Relaxed structures: Cs2PoBr6

In Cs2PoBr6, a fraction x of the Br atoms was replaced by Cl. Every composition used one cell of 9 atoms with 6 of these sites, and the atoms and the lattice relaxed.

Cs2PoBr6 (Fm-3m), relaxed in rMS-RPBEl (VASP):
{"group": "Fm-3m", "cell": {"a": 12.04}, "sites": [["Br", "24e", 0, 0, 0.2322], ["Cs", "8c", 0.25, 0.25, 0.25], ["Po", "4a", 0, 0, 0]]}

Cs2PoBr5Cl (I4mm), relaxed in PBEsol (our DFT code):
{"group": "I4mm", "cell": {"a": 7.714, "c": 10.902}, "sites": [["Br", "2a", 0, 0, 0.7488], ["Br", "8c", 0.2468, 0.2468, 0.5014], ["Cl", "2a", 0, 0, 0.2414], ["Cs", "4b", 0, 0.5, 0.2513], ["Po", "2a", 0, 0, 0.0017]]}

Cs2PoBr2Cl4 (I4/mmm), relaxed in PBEsol (our DFT code):
{"group": "I4/mmm", "cell": {"a": 7.598, "c": 10.573}, "sites": [["Br", "4e", 0, 0, 0.2607], ["Cl", "8h", 0.2426, 0.2426, 0], ["Cs", "4d", 0, 0.5, 0.25], ["Po", "2a", 0, 0, 0]]}

Cs2PoBr2Cl4 (I4/mmm), relaxed in rMS-RPBEl (VASP):
{"group": "I4/mmm", "cell": {"a": 8.295, "c": 11.62}, "sites": [["Br", "4e", 0, 0, 0.2404], ["Cl", "8h", 0.2244, 0.2244, 0], ["Cs", "4d", 0, 0.5, 0.25], ["Po", "2a", 0, 0, 0]]}

Cs2PoBrCl5 (I4mm), relaxed in PBEsol (our DFT code):
{"group": "I4mm", "cell": {"a": 7.528, "c": 10.55}, "sites": [["Br", "2a", 0, 0, 0.7409], ["Cl", "2a", 0, 0, 0.2487], ["Cl", "8c", 0.2447, 0.2447, 0.0014], ["Cs", "4b", 0, 0.5, 0.2516], ["Po", "2a", 0, 0, 0.0016]]}

Cs2PoCl6 (Fm-3m), relaxed in PBEsol (our DFT code):
{"group": "Fm-3m", "cell": {"a": 10.527}, "sites": [["Cl", "24e", 0, 0, 0.2472], ["Cs", "8c", 0.25, 0.25, 0.25], ["Po", "4a", 0, 0, 0]]}

Cs2PoCl6 (Fm-3m), relaxed in rMS-RPBEl (VASP):
{"group": "Fm-3m", "cell": {"a": 11.498}, "sites": [["Cl", "24e", 0, 0, 0.2288], ["Cs", "8c", 0.25, 0.25, 0.25], ["Po", "4a", 0, 0, 0]]}
